Crystal record: Hf2Se3Te (P-3m1)

The starting structure is that of HfSe2 (P-3m1), with 1/4 of the Se replaced by Te in one ordered arrangement.

How was it computed?
VASP relaxed the cell in PBE+D3(BJ), with PBE PAW potentials (Se, Te, Hf_pv), a 520 eV cutoff, Gaussian smearing of 0.1 eV. That geometry also served for r2SCAN+rVV10 (VASP).

Computing times, on virtual CPUs of a shared server
Method | k-points | One run
PBE+D3(BJ) (VASP) | 10×10×1 | 3.1 min on 2 CPUs
r2SCAN+rVV10 (VASP) | 10×10×1 | 32 min on 6 CPUs
One run is the wall time to compute the 12-atom cell from scratch, at fixed geometry with those k-points, plus any analysis of its bands, orbitals and charges, which differs between methods.

The density of states is a broadened average over interpolated bands, and can be 20% or more from the value at the Fermi level itself.

What does the calculation predict?
Property | Method and value
Formation energy (eV/atom) | PBE+D3(BJ) gives −1.201
Density of states within 0.4 eV of E_F (states/eV per atom) | PBE+D3(BJ) gives 0.19, r2SCAN+rVV10 gives 0.14

Where are the atoms?
The crystal is trigonal (P-3m1). Its primitive cell in extended XYZ format, in Å:
12
Lattice="3.7453 0 0 -1.8727 3.2435 0 0 0 24.9368" pbc="T T T"
Se 1.873 1.081 23.365
Se 0 2.162 20.447
Se 1.873 1.081 4.489
Se 0 2.162 1.571
Se 0 2.162 7.635
Se 1.873 1.081 17.301
Te 1.873 1.081 10.612
Te 0 2.162 14.325
Hf 0 0 18.88
Hf 0 0 0
Hf 0 0 6.057
Hf 0 0 12.468